Relaxed structures: In3P2Sb

Films of In3P2Sb with (110) faces were cut to different thicknesses. Each has the bulk's composition, and bare surfaces. Indices refer to the conventional cell of the ordered crystal (Cmc21). On the hexagonal axes of the simpler crystal in which P and Sb aren't told apart, (110) is of the type {21-30}. The in-plane lattice was held at the bulk's, and all atoms relaxed.

In3P2Sb (Cmc21), relaxed in PBEsol:
{"group": "Cmc2_1", "cell": {"a": 4.294, "b": 22.363, "c": 7.047}, "sites": [["In", "4a", 0, 0.1207, 0.5119], ["In", "4a", 0, 0.2238, 0.0098], ["In", "4a", 0, 0.435, 0.4789], ["P", "4a", 0, 0.1181, 0.8733], ["P", "4a", 0, 0.2266, 0.3784], ["Sb", "4a", 0, 0.4439, 0.8727]]}

In3P2Sb (Cmc21), relaxed in r2SCAN:
{"group": "Cmc2_1", "cell": {"a": 4.317, "b": 22.473, "c": 7.087}, "sites": [["In", "4a", 0, 0.1205, 0.5119], ["In", "4a", 0, 0.2237, 0.0094], ["In", "4a", 0, 0.4352, 0.4793], ["P", "4a", 0, 0.118, 0.8733], ["P", "4a", 0, 0.2265, 0.3785], ["Sb", "4a", 0, 0.4438, 0.8726]]}

The (110) surface of In3P2Sb (Cmc21), 4.2 Å film, relaxed in HSE06:
12
Lattice="7.0728 0 0 0 11.4338 0 0 0 16.2206" pbc="T T F"
P 2.527 8.843 6.507
P 6.068 6.664 6.848
Sb 2.418 1.753 7.038
In 0.213 8.767 7.468
In 3.716 6.986 7.69
In 3.624 10.763 7.66
In 0.18 5.261 8.531
In 0.088 1.484 8.56
In 3.749 3.48 8.753
Sb 5.955 10.494 9.182
P 2.532 5.583 9.373
P 6.063 3.404 9.714

The (110) surface of In3P2Sb (Cmc21), 4.2 Å film, relaxed in PBEsol:
12
Lattice="7.0465 0 0 0 11.3859 0 0 0 16.2206" pbc="T T F"
P 2.514 8.797 6.516
P 6.042 6.648 6.83
Sb 2.41 1.733 7.009
In 0.21 8.736 7.502
In 3.706 6.95 7.712
In 3.615 10.709 7.678
In 0.091 1.487 8.542
In 0.182 5.245 8.509
In 3.734 3.459 8.719
Sb 5.933 10.463 9.211
P 2.519 5.548 9.391
P 6.037 3.399 9.705

The (110) surface of In3P2Sb (Cmc21), 4.2 Å film, relaxed in r2SCAN:
12
Lattice="7.0866 0 0 0 11.4415 0 0 0 16.2206" pbc="T T F"
P 2.531 8.844 6.511
P 6.078 6.67 6.842
Sb 2.424 1.752 7.034
In 0.213 8.773 7.471
In 3.726 6.987 7.695
In 3.631 10.767 7.665
In 0.183 5.268 8.526
In 0.087 1.488 8.556
In 3.756 3.482 8.749
Sb 5.967 10.503 9.187
P 2.535 5.585 9.378
P 6.074 3.411 9.71

The (110) surface of In3P2Sb (Cmc21), 8.4 Å film, relaxed in HSE06:
24
Lattice="7.0728 0 0 0 11.4338 0 0 0 20.4374" pbc="T T F"
P 2.647 8.926 6.324
P 6.151 6.352 6.933
In 0.294 8.532 7.022
Sb 2.695 1.796 7.298
In 3.787 7.016 7.457
In 3.18 10.581 8.213
In 0.183 1.678 8.396
Sb 6.04 10.599 8.376
P 2.591 5.748 9.302
In 7.026 5.743 9.255
In 3.514 3.334 9.517
P 6.096 3.385 9.843
P 2.56 9.675 10.594
In 7.05 9.726 10.92
P 6.128 7.312 11.136
In 3.49 7.317 11.182
In 3.72 11.382 12.042
Sb 2.504 2.461 12.062
In 6.717 2.479 12.225
In 0.25 6.044 12.981
Sb 6.231 11.264 13.14
In 3.83 4.528 13.415
P 2.615 6.708 13.505
P 6.183 4.134 14.113

The (110) surface of In3P2Sb (Cmc21), 8.4 Å film, relaxed in PBEsol:
24
Lattice="7.0465 0 0 0 11.3859 0 0 0 20.4374" pbc="T T F"
P 2.642 8.902 6.335
P 6.131 6.322 6.944
In 0.302 8.497 7.069
Sb 2.698 1.782 7.299
In 3.78 7.007 7.49
In 3.149 10.534 8.243
In 0.197 1.674 8.418
Sb 6.003 10.565 8.387
P 2.576 5.714 9.301
In 7.001 5.735 9.268
In 3.495 3.31 9.523
P 6.066 3.386 9.837
P 2.543 9.619 10.6
In 7.018 9.695 10.915
P 6.099 7.291 11.136
In 3.478 7.27 11.17
In 3.72 11.331 12.02
Sb 2.48 2.441 12.05
In 6.672 2.471 12.194
In 0.257 5.998 12.947
Sb 6.222 11.224 13.138
In 3.825 4.508 13.368
P 2.607 6.683 13.494
P 6.165 4.103 14.103

The (110) surface of In3P2Sb (Cmc21), 8.4 Å film, relaxed in r2SCAN:
24
Lattice="7.0866 0 0 0 11.4415 0 0 0 20.4374" pbc="T T F"
P 2.652 8.925 6.326
P 6.163 6.349 6.933
In 0.296 8.531 7.028
Sb 2.704 1.803 7.292
In 3.796 7.015 7.461
In 3.188 10.59 8.21
In 0.186 1.688 8.39
Sb 6.051 10.614 8.361
P 2.593 5.745 9.304
In 7.04 5.746 9.259
In 3.519 3.33 9.526
P 6.105 3.388 9.846
P 2.562 9.681 10.592
In 7.062 9.739 10.911
P 6.136 7.324 11.134
In 3.496 7.323 11.178
In 3.729 11.381 12.048
Sb 2.508 2.454 12.076
In 6.731 2.479 12.227
In 0.253 6.054 12.976
Sb 6.247 11.266 13.145
In 3.84 4.538 13.41
P 2.619 6.72 13.505
P 6.195 4.144 14.112

The (110) surface of In3P2Sb (Cmc21), 12.7 Å film, relaxed in HSE06:
36
Lattice="7.0728 0 0 0 11.4338 0 0 0 24.6543" pbc="T T F"
P 2.692 8.942 6.353
P 6.18 6.347 6.969
In 0.33 8.516 6.973
Sb 2.737 1.771 7.279
In 3.821 7.03 7.482
In 3.201 10.577 8.28
Sb 6.058 10.606 8.259
In 0.232 1.675 8.382
In 0.001 5.749 9.291
P 2.626 5.745 9.327
In 3.557 3.329 9.479
P 6.128 3.405 9.798
P 2.574 9.658 10.638
In 0.001 9.618 10.733
In 3.523 7.308 11.188
P 6.14 7.268 11.177
Sb 2.581 2.472 11.985
In 6.853 2.637 12.15
In 3.317 11.236 12.504
Sb 6.117 11.401 12.669
P 2.603 6.605 13.477
In 7.059 6.565 13.466
In 3.537 4.255 13.921
P 6.11 4.215 14.016
P 2.592 10.468 14.856
In 0.021 10.544 15.175
P 6.163 8.128 15.327
In 3.537 8.124 15.363
In 3.768 0.764 16.272
Sb 2.522 3.267 16.396
In 6.737 3.296 16.375
In 0.284 6.843 17.172
Sb 6.273 0.669 17.375
In 3.867 5.357 17.681
P 2.643 7.526 17.685
P 6.229 4.931 18.301

The (110) surface of In3P2Sb (Cmc21), 12.7 Å film, relaxed in PBEsol:
36
Lattice="7.0465 0 0 0 11.3859 0 0 0 24.6543" pbc="T T F"
P 2.689 8.918 6.374
P 6.159 6.314 6.989
In 0.339 8.478 7.029
Sb 2.74 1.752 7.288
In 3.815 7.022 7.528
In 3.172 10.529 8.32
Sb 6.022 10.572 8.274
In 0.249 1.667 8.42
In 0.005 5.733 9.309
P 2.614 5.711 9.341
In 3.546 3.307 9.483
P 6.104 3.4 9.81
P 2.557 9.606 10.653
In 7.039 9.581 10.736
P 6.112 7.239 11.183
In 3.511 7.267 11.191
Sb 2.567 2.459 11.98
In 6.821 2.63 12.15
In 3.298 11.185 12.505
Sb 6.09 11.356 12.674
In 7.034 6.548 13.463
P 2.589 6.576 13.471
In 3.516 4.234 13.918
P 6.08 4.209 14.001
P 2.581 10.415 14.844
In 0.023 10.508 15.171
In 3.528 8.081 15.345
P 6.138 8.104 15.314
In 3.772 0.762 16.234
In 6.696 3.286 16.335
Sb 2.499 3.243 16.38
In 0.292 6.793 17.126
Sb 6.264 0.677 17.366
In 3.862 5.337 17.625
P 2.635 7.501 17.665
P 6.212 4.897 18.28

The (110) surface of In3P2Sb (Cmc21), 12.7 Å film, relaxed in r2SCAN:
36
Lattice="7.0866 0 0 0 11.4415 0 0 0 24.6543" pbc="T T F"
P 2.697 8.946 6.351
P 6.191 6.348 6.966
In 0.333 8.518 6.977
Sb 2.743 1.776 7.268
In 3.83 7.034 7.484
In 3.209 10.587 8.277
Sb 6.07 10.621 8.25
In 0.236 1.684 8.379
P 2.629 5.745 9.326
In 0.002 5.755 9.291
In 3.565 3.331 9.475
P 6.138 3.411 9.797
P 2.577 9.663 10.635
In 0 9.628 10.73
In 3.53 7.311 11.187
P 6.149 7.275 11.177
Sb 2.584 2.472 11.984
In 6.867 2.642 12.151
In 3.324 11.241 12.504
Sb 6.127 11.411 12.671
P 2.606 6.608 13.477
In 7.073 6.571 13.467
In 3.543 4.254 13.925
P 6.12 4.22 14.019
P 2.595 10.471 14.857
In 0.022 10.552 15.179
P 6.173 8.137 15.328
In 3.545 8.128 15.363
In 3.779 0.757 16.275
Sb 2.527 3.261 16.404
In 6.753 3.295 16.377
In 0.287 6.848 17.17
Sb 6.287 0.665 17.387
In 3.876 5.364 17.678
P 2.648 7.534 17.688
P 6.24 4.937 18.303
